Relaxed structures: NaLaTi2O6

In NaLaTi2O6, every O atom was replaced by S or Se. Each began in the structure of NaLaTi2O6, and the atoms and the lattice relaxed within its symmetry.

NaLaTi2S6 (Amm2), unstable to distortion according to a learned potential, relaxed in rSCAN (VASP):
{"group": "Amm2", "cell": {"a": 9.373, "b": 6.699, "c": 6.903}, "sites": [["La", "2b", 0.5, 0, 0.0229], ["Na", "2a", 0, 0, 0.0551], ["S", "2a", 0, 0, 0.4789], ["S", "2b", 0.5, 0, 0.4509], ["S", "8f", 0.2721, 0.2452, 0.2304], ["Ti", "4c", 0.2472, 0, 0.5151]]}

NaLaTi2Se6 (Amm2), unstable to distortion according to a learned potential, relaxed in rSCAN (VASP):
{"group": "Amm2", "cell": {"a": 9.801, "b": 7.054, "c": 7.356}, "sites": [["La", "2b", 0.5, 0, 0.0231], ["Na", "2a", 0, 0, 0.0688], ["Se", "2a", 0, 0, 0.4746], ["Se", "2b", 0.5, 0, 0.4415], ["Se", "8f", 0.2744, 0.2436, 0.2279], ["Ti", "4c", 0.2478, 0, 0.52]]}

NaLaTi2Se6 (Amm2), unstable to distortion according to a learned potential, relaxed in PBEsol (CP2K):
{"group": "Amm2", "cell": {"a": 9.765, "b": 7.014, "c": 7.211}, "sites": [["La", "2b", 0.5, 0, 0.0097], ["Na", "2a", 0, 0, 0.0334], ["Se", "2a", 0, 0, 0.4693], ["Se", "2b", 0.5, 0, 0.4369], ["Se", "8f", 0.2757, 0.2457, 0.2406], ["Ti", "4c", 0.2476, 0, 0.524]]}
